Computed properties of Ta2VMn3Sn2 (Amm2)

This crystal was modelled from V3Mn3Sn2 (P-6m2; itself made from Mn3Sn by substitution) by replacing 66.7% of the V by Ta in an ordered pattern.

How was it computed?
We optimised the atoms and lattice with plane-wave PBEsol in VASP, keeping the symmetry. For comparison we relaxed it with the machine-learned potential PET-OMat-S.

Computing times, on virtual CPUs of a shared server
Method | k-points | One run
PBEsol (VASP) | 8×8×9 | 3.2 min on 12 CPUs
PET-OMat-S | n/a | under 1 s on 1 CPU
One run is the wall time to compute the 8-atom cell from scratch, at fixed geometry with those k-points, plus any analysis of its bands, orbitals and charges, which differs between methods.

The density of states is a broadened average over interpolated bands, and can be 20% or more from the value at the Fermi level itself. The formation energy's elemental references include antiferromagnetic fcc Mn. The spins were started parallel, and another order may lie lower.

Where are the atoms?
data_Ta2VMn3Sn2
_symmetry_space_group_name_H-M 'Amm2'
_symmetry_Int_Tables_number 38
_cell_length_a 4.494
_cell_length_b 5.58
_cell_length_c 9.883
_cell_angle_alpha 90
_cell_angle_beta 90
_cell_angle_gamma 90
loop_
_atom_site_label
_atom_site_fract_x
_atom_site_fract_y
_atom_site_fract_z
Ta1 0.5 0.236 0.0735
V1 0.5 0 0.8421
Mn1 0 0.2759 0.4259
Mn2 0 0 0.1541
Sn1 0 0 0.6762
Sn2 0.5 0 0.3288

What is known of its stability?
At 0 K, PET-OMat-S finds no imaginary vibration in a supercell of 64 atoms. In PBEsol it is unstable against its elements.

What does the calculation predict?
Formation energy (eV/atom): PBEsol gives 0.079, PET-OMat-S gives 0.071
Spin moment per atom (μB): PBEsol gives 0.59
Volume per atom (Å³): PBEsol gives 15.49, PET-OMat-S gives 16.53
Bulk modulus (GPa): PET-OMat-S gives 107
Density of states within 0.4 eV of E_F (states/eV per atom): PBEsol gives 0.94

It has no band gap in PBEsol.